Relaxed structures: CsK2ScP2O8

A uniaxial stress strained CsK2ScP2O8 along [11-20]. Positive strain is tensile. The atoms and the rest of the lattice relaxed, so that the only stress is the imposed one.

CsK2ScP2O8 (P-3m1), relaxed in vdW-DF2 (VASP):
{"group": "P-3m1", "cell": {"a": 5.606, "c": 7.973}, "sites": [["Cs", "1a", 0, 0, 0], ["K", "2d", "1/3", "2/3", 0.2556], ["O", "2d", "1/3", "2/3", 0.9127], ["O", "6i", 0.1811, 0.3622, 0.6526], ["P", "2d", "1/3", "2/3", 0.7205], ["Sc", "1b", 0, 0, 0.5]]}

CsK2ScP2O8 (P-3m1), relaxed in r2SCAN+rVV10 (our DFT code):
{"group": "P-3m1", "cell": {"a": 5.495, "c": 7.755}, "sites": [["Cs", "1a", 0, 0, 0], ["K", "2d", "1/3", "2/3", 0.2613], ["O", "2d", "1/3", "2/3", 0.9178], ["O", "6i", 0.1806, 0.3612, 0.6532], ["P", "2d", "1/3", "2/3", 0.723], ["Sc", "1b", 0, 0, 0.5]]}

CsK2ScP2O8 (P-3m1), relaxed in HSEsol (our DFT code):
{"group": "P-3m1", "cell": {"a": 5.462, "c": 7.803}, "sites": [["Cs", "1a", 0, 0, 0], ["K", "2d", "1/3", "2/3", 0.2546], ["O", "2d", "1/3", "2/3", 0.9135], ["O", "6i", 0.1803, 0.3605, 0.6525], ["P", "2d", "1/3", "2/3", 0.7206], ["Sc", "1b", 0, 0, 0.5]]}

CsK2ScP2O8 (P-3m1), -2.4% uniaxial strain along [11-20], relaxed in r2SCAN (our DFT code):
{"group": "C2/m", "cell": {"a": 9.577, "b": 5.374, "c": 7.971, "beta": 90.52}, "sites": [["Cs", "2a", 0, 0, 0], ["K", "4i", 0.1672, 0.5, 0.7514], ["O", "4i", 0.168, 0.5, 0.0905], ["O", "4i", 0.1824, 0, 0.6496], ["O", "8j", 0.0886, 0.2674, 0.3456], ["P", "4i", 0.1662, 0.5, 0.2806], ["Sc", "2c", 0, 0, 0.5]]}

CsK2ScP2O8 (P-3m1), -2.4% uniaxial strain along [11-20], relaxed in PBEsol (our DFT code):
{"group": "C2/m", "cell": {"a": 9.569, "b": 5.369, "c": 7.902, "beta": 90.57}, "sites": [["Cs", "2a", 0, 0, 0], ["K", "4i", 0.1672, 0.5, 0.7473], ["O", "4i", 0.1676, 0.5, 0.0857], ["O", "4i", 0.1815, 0, 0.6508], ["O", "8j", 0.0883, 0.2661, 0.3447], ["P", "4i", 0.1661, 0.5, 0.2781], ["Sc", "2c", 0, 0, 0.5]]}

CsK2ScP2O8 (P-3m1), -2.4% uniaxial strain along [11-20], relaxed in HSEsol (our DFT code):
{"group": "C2/m", "cell": {"a": 9.5, "b": 5.331, "c": 7.911, "beta": 90.61}, "sites": [["Cs", "2a", 0, 0, 0], ["K", "4i", 0.1679, 0.5, 0.7532], ["O", "4i", 0.1683, 0.5, 0.0896], ["O", "4i", 0.1827, 0, 0.649], ["O", "8j", 0.0877, 0.2667, 0.3445], ["P", "4i", 0.1657, 0.5, 0.28], ["Sc", "2c", 0, 0, 0.5]]}

CsK2ScP2O8 (P-3m1), -2.4% uniaxial strain along [11-20], relaxed in HSE06 (our DFT code):
{"group": "C2/m", "cell": {"a": 9.574, "b": 5.369, "c": 8.077, "beta": 90.61}, "sites": [["Cs", "2a", 0, 0, 0], ["K", "4i", 0.1679, 0.5, 0.7571], ["O", "4i", 0.1679, 0.5, 0.0962], ["O", "4i", 0.183, 0, 0.6477], ["O", "8j", 0.0881, 0.2673, 0.3466], ["P", "4i", 0.1657, 0.5, 0.2837], ["Sc", "2c", 0, 0, 0.5]]}

CsK2ScP2O8 (P-3m1), -1.2% uniaxial strain along [11-20], relaxed in r2SCAN (our DFT code):
{"group": "C2/m", "cell": {"a": 9.557, "b": 5.441, "c": 7.915, "beta": 90.24}, "sites": [["Cs", "2a", 0, 0, 0], ["K", "4i", 0.167, 0.5, 0.7474], ["O", "4i", 0.1673, 0.5, 0.0889], ["O", "4i", 0.1815, 0, 0.6508], ["O", "8j", 0.0895, 0.2692, 0.3468], ["P", "4i", 0.1664, 0.5, 0.2802], ["Sc", "2c", 0, 0, 0.5]]}

CsK2ScP2O8 (P-3m1), -1.2% uniaxial strain along [11-20], relaxed in PBEsol (our DFT code):
{"group": "C2/m", "cell": {"a": 9.549, "b": 5.435, "c": 7.844, "beta": 90.26}, "sites": [["Cs", "2a", 0, 0, 0], ["K", "4i", 0.1667, 0.5, 0.7432], ["O", "4i", 0.1669, 0.5, 0.084], ["O", "4i", 0.1804, 0, 0.6525], ["O", "8j", 0.0894, 0.268, 0.3462], ["P", "4i", 0.1666, 0.5, 0.2776], ["Sc", "2c", 0, 0, 0.5]]}

CsK2ScP2O8 (P-3m1), -1.2% uniaxial strain along [11-20], relaxed in HSE06 (our DFT code):
{"group": "C2/m", "cell": {"a": 9.551, "b": 5.435, "c": 8.025, "beta": 90.3}, "sites": [["Cs", "2a", 0, 0, 0], ["K", "4i", 0.1674, 0.5, 0.754], ["O", "4i", 0.1674, 0.5, 0.0949], ["O", "4i", 0.182, 0, 0.6489], ["O", "8j", 0.089, 0.2691, 0.3478], ["P", "4i", 0.1661, 0.5, 0.2834], ["Sc", "2c", 0, 0, 0.5]]}

CsK2ScP2O8 (P-3m1), +1.2% uniaxial strain along [11-20], relaxed in r2SCAN (our DFT code):
{"group": "C2/m", "cell": {"a": 9.518, "b": 5.573, "c": 7.817, "beta": 90.2}, "sites": [["Cs", "2a", 0, 0, 0], ["K", "4i", 0.1667, 0.5, 0.2593], ["O", "4i", 0.1665, 0.5, 0.9137], ["O", "4i", 0.1803, 0, 0.3478], ["O", "8j", 0.0907, 0.2728, 0.6512], ["P", "4i", 0.1667, 0.5, 0.7203], ["Sc", "2c", 0, 0, 0.5]]}

CsK2ScP2O8 (P-3m1), +1.2% uniaxial strain along [11-20], relaxed in PBEsol (our DFT code):
{"group": "C2/m", "cell": {"a": 9.508, "b": 5.567, "c": 7.75, "beta": 90.22}, "sites": [["Cs", "2a", 0, 0, 0], ["K", "4i", 0.1669, 0.5, 0.2633], ["O", "4i", 0.1669, 0.5, 0.9186], ["O", "4i", 0.1798, 0, 0.3475], ["O", "8j", 0.09, 0.2716, 0.6524], ["P", "4i", 0.1666, 0.5, 0.7227], ["Sc", "2c", 0, 0, 0.5]]}

CsK2ScP2O8 (P-3m1), +1.2% uniaxial strain along [11-20], relaxed in HSEsol (our DFT code):
{"group": "C2/m", "cell": {"a": 9.44, "b": 5.527, "c": 7.756, "beta": 90.23}, "sites": [["Cs", "2a", 0, 0, 0], ["K", "4i", 0.1668, 0.5, 0.2575], ["O", "4i", 0.1668, 0.5, 0.9147], ["O", "4i", 0.1801, 0, 0.3477], ["O", "8j", 0.0903, 0.2722, 0.6518], ["P", "4i", 0.1666, 0.5, 0.7207], ["Sc", "2c", 0, 0, 0.5]]}

CsK2ScP2O8 (P-3m1), +1.2% uniaxial strain along [11-20], relaxed in HSE06 (our DFT code):
{"group": "C2/m", "cell": {"a": 9.506, "b": 5.567, "c": 7.931, "beta": 90.27}, "sites": [["Cs", "2a", 0, 0, 0], ["K", "4i", 0.1661, 0.5, 0.2518], ["O", "4i", 0.1663, 0.5, 0.9074], ["O", "4i", 0.1796, 0, 0.3482], ["O", "8j", 0.0913, 0.2727, 0.6495], ["P", "4i", 0.1671, 0.5, 0.7169], ["Sc", "2c", 0, 0, 0.5]]}

CsK2ScP2O8 (P-3m1), +2.4% uniaxial strain along [11-20], relaxed in r2SCAN (our DFT code):
{"group": "C2/m", "cell": {"a": 9.499, "b": 5.639, "c": 7.775, "beta": 90.37}, "sites": [["Cs", "2a", 0, 0, 0], ["K", "4i", 0.167, 0.5, 0.2621], ["O", "4i", 0.1667, 0.5, 0.9148], ["O", "4i", 0.1803, 0, 0.3484], ["O", "8j", 0.0907, 0.2746, 0.6508], ["P", "4i", 0.1665, 0.5, 0.7204], ["Sc", "2c", 0, 0, 0.5]]}

CsK2ScP2O8 (P-3m1), +2.4% uniaxial strain along [11-20], relaxed in PBEsol (our DFT code):
{"group": "C2/m", "cell": {"a": 9.487, "b": 5.633, "c": 7.711, "beta": 90.42}, "sites": [["Cs", "2a", 0, 0, 0], ["K", "4i", 0.1671, 0.5, 0.2659], ["O", "4i", 0.1674, 0.5, 0.9196], ["O", "4i", 0.1798, 0, 0.3483], ["O", "8j", 0.0899, 0.2733, 0.6521], ["P", "4i", 0.1664, 0.5, 0.7228], ["Sc", "2c", 0, 0, 0.5]]}

CsK2ScP2O8 (P-3m1), +2.4% uniaxial strain along [11-20], relaxed in vdW-DF2 (VASP):
{"group": "C2/m", "cell": {"a": 9.665, "b": 5.74, "c": 7.892, "beta": 90.3}, "sites": [["Cs", "2a", 0, 0, 0], ["K", "4i", 0.1679, 0.5, 0.2602], ["O", "4i", 0.1675, 0.5, 0.9149], ["O", "4i", 0.1815, 0, 0.3493], ["O", "8j", 0.0899, 0.275, 0.6525], ["P", "4i", 0.166, 0.5, 0.7208], ["Sc", "2c", 0, 0, 0.5]]}

CsK2ScP2O8 (P-3m1), +2.4% uniaxial strain along [11-20], relaxed in r2SCAN+rVV10 (our DFT code):
{"group": "C2/m", "cell": {"a": 9.478, "b": 5.627, "c": 7.67, "beta": 90.34}, "sites": [["Cs", "2a", 0, 0, 0], ["K", "4i", 0.1674, 0.5, 0.2671], ["O", "4i", 0.1668, 0.5, 0.9201], ["O", "4i", 0.1807, 0, 0.3478], ["O", "8j", 0.0901, 0.2744, 0.6524], ["P", "4i", 0.1661, 0.5, 0.7233], ["Sc", "2c", 0, 0, 0.5]]}

CsK2ScP2O8 (P-3m1), +2.4% uniaxial strain along [11-20], relaxed in HSEsol (our DFT code):
{"group": "C2/m", "cell": {"a": 9.42, "b": 5.593, "c": 7.715, "beta": 90.43}, "sites": [["Cs", "2a", 0, 0, 0], ["K", "4i", 0.167, 0.5, 0.2602], ["O", "4i", 0.1671, 0.5, 0.9157], ["O", "4i", 0.18, 0, 0.3483], ["O", "8j", 0.0903, 0.274, 0.6514], ["P", "4i", 0.1665, 0.5, 0.7208], ["Sc", "2c", 0, 0, 0.5]]}

CsK2ScP2O8 (P-3m1), +2.4% uniaxial strain along [11-20], relaxed in HSE06 (our DFT code):
{"group": "C2/m", "cell": {"a": 9.486, "b": 5.633, "c": 7.889, "beta": 90.46}, "sites": [["Cs", "2a", 0, 0, 0], ["K", "4i", 0.1663, 0.5, 0.2544], ["O", "4i", 0.1666, 0.5, 0.9084], ["O", "4i", 0.1794, 0, 0.3488], ["O", "8j", 0.0913, 0.2745, 0.6491], ["P", "4i", 0.167, 0.5, 0.7169], ["Sc", "2c", 0, 0, 0.5]]}

CsK2ScP2O8 (P-3m1), +2.4% uniaxial strain along [11-20], other dimensions held, relaxed in r2SCAN (our DFT code):
{"group": "C2/m", "cell": {"a": 9.538, "b": 5.639, "c": 7.863, "beta": 90.0}, "sites": [["Cs", "2a", 0, 0, 0], ["K", "4i", 0.1675, 0.5, 0.7407], ["O", "4i", 0.1661, 0.5, 0.0893], ["O", "4i", 0.181, 0, 0.6499], ["O", "8j", 0.0902, 0.2745, 0.3499], ["P", "4i", 0.1659, 0.5, 0.2818], ["Sc", "2c", 0, 0, 0.5]]}

CsK2ScP2O8 (P-3m1), +2.4% uniaxial strain along [11-20], other dimensions held, relaxed in PBEsol (our DFT code):
{"group": "C2/m", "cell": {"a": 9.528, "b": 5.633, "c": 7.794, "beta": 90.0}, "sites": [["Cs", "2a", 0, 0, 0], ["K", "4i", 0.1676, 0.5, 0.7373], ["O", "4i", 0.1664, 0.5, 0.0846], ["O", "4i", 0.1805, 0, 0.6501], ["O", "8j", 0.0895, 0.2732, 0.3487], ["P", "4i", 0.1658, 0.5, 0.2795], ["Sc", "2c", 0, 0, 0.5]]}

CsK2ScP2O8 (P-3m1), +2.4% uniaxial strain along [11-20], other dimensions held, relaxed in HSEsol (our DFT code):
{"group": "C2/m", "cell": {"a": 9.46, "b": 5.593, "c": 7.803, "beta": 90.0}, "sites": [["Cs", "2a", 0, 0, 0], ["K", "4i", 0.1677, 0.5, 0.7428], ["O", "4i", 0.1663, 0.5, 0.0885], ["O", "4i", 0.181, 0, 0.6498], ["O", "8j", 0.0897, 0.2739, 0.3493], ["P", "4i", 0.1658, 0.5, 0.2815], ["Sc", "2c", 0, 0, 0.5]]}

CsK2ScP2O8 (P-3m1), +2.4% uniaxial strain along [11-20], other dimensions held, relaxed in HSE06 (our DFT code):
{"group": "C2/m", "cell": {"a": 9.528, "b": 5.633, "c": 7.975, "beta": 90.0}, "sites": [["Cs", "2a", 0, 0, 0], ["K", "4i", 0.1675, 0.5, 0.7471], ["O", "4i", 0.1665, 0.5, 0.0955], ["O", "4i", 0.1812, 0, 0.648], ["O", "8j", 0.09, 0.2745, 0.351], ["P", "4i", 0.1659, 0.5, 0.2852], ["Sc", "2c", 0, 0, 0.5]]}
